Orthorhombic MoWC from first principles

This crystal was built from VWC (Pmn21; itself made from W2C by substitution) by replacing V by Mo.

We optimised the atoms and lattice with plane-wave PBEsol, keeping the symmetry. For comparison we relaxed it with the machine-learned potential PET-OMAD-S.

Computing times, on virtual CPUs of a shared Intel Xeon (Granite Rapids) server
Method | k-points | One run
PBEsol | 12×7×8 | 93 s on 1 CPU
r2SCAN | 12×7×8 | 2.4 min on 1 CPU
PET-OMAD-S | n/a | under 1 s on 1 CPU
One run is the wall time to compute the 6-atom cell from scratch, at fixed geometry with those k-points, plus any analysis of its bands, orbitals and charges, which differs between methods.

The formation energy's elemental references include diamond-cubic C. The plasma energy is the unscreened one, from the bands' slopes on the Fermi surface, which was sampled on a fine grid of its own, and not on the k-mesh. It is not the plasmon's energy, which is shifted by transitions between bands. Among metals that have been measured, Drude fits to optical data mostly come within 10% of such values for simple and noble metals. They are up to about 40% lower for transition metals and their compounds, and lower still for strongly correlated ones. The mean over directions is a root mean square. Spin-orbit coupling can matter with W: in tests on metals with 5d elements, it lowered the plasma energy by 5% typically and 17% at most. The resistivity is only the part that phonons cause in a perfect, ordered crystal, by the Boltzmann equation with harmonic phonons and no thermal expansion. In tests, half of 39 compounds measured 1.2 to 2 times PBEsol's, in part from their defects. A third measured more, carbides often several times as much, and a few somewhat less. Spin-orbit coupling is left out, and can matter with W: in tests with Ta, W, Re, Ir and Pt, leaving it out put the resistivity 4 to 36% low. The mean over directions is the inverse of the mean conductivity, and is near a polycrystal's value.

The crystal is orthorhombic, Pmn21 (No. 31), with a = 3.003 Å, b = 5.218 Å, c = 4.684 Å. Its sites are C 2a (0, 0.749, 0.000); Mo 2a (0, 0.407, 0.758); W 2a (0, 0.093, 0.242).

Formation energy (eV/atom): PBEsol gives −0.157, PET-OMAD-S gives −0.145
Volume per atom (Å³): PBEsol gives 12.23, PET-OMAD-S gives 12.24
Resistivity from phonons at 300 K (mean over directions), in μΩ cm: PBEsol gives 20.0
Drude plasma energy (mean over directions), in eV: PBEsol gives 5.99

It has no band gap in PBEsol, and the states at the Fermi level are mainly Mo d and W d.

At 0 K, PBEsol finds no imaginary vibration in a supercell of 108 atoms.